Relaxed structures: Pb

In pure Pb, a fraction x of the Pb atoms was replaced by Al. Every composition used one cell of 4 atoms, and the atoms and the lattice relaxed.

Pb (Fm-3m), relaxed in rSCAN (VASP):
{"group": "Fm-3m", "cell": {"a": 4.99}, "sites": [["Pb", "4a", 0, 0, 0]]}

AlPb3 (Pm-3m), unstable to distortion according to a learned potential, relaxed in rSCAN (VASP):
{"group": "Pm-3m", "cell": {"a": 4.849}, "sites": [["Al", "1a", 0, 0, 0], ["Pb", "3c", 0, 0.5, 0.5]]}

AlPb (P4/mmm), relaxed in rSCAN (VASP):
{"group": "P4/mmm", "cell": {"a": 3.402, "c": 4.303}, "sites": [["Al", "1a", 0, 0, 0], ["Pb", "1d", 0.5, 0.5, 0.5]]}

Al3Pb (Pm-3m), unstable to distortion according to a learned potential, relaxed in rSCAN (VASP):
{"group": "Pm-3m", "cell": {"a": 4.382}, "sites": [["Al", "3d", 0, 0, 0.5], ["Pb", "1b", 0.5, 0.5, 0.5]]}

Al (Fm-3m), relaxed in rSCAN (VASP):
{"group": "Fm-3m", "cell": {"a": 4.001}, "sites": [["Al", "4a", 0, 0, 0]]}
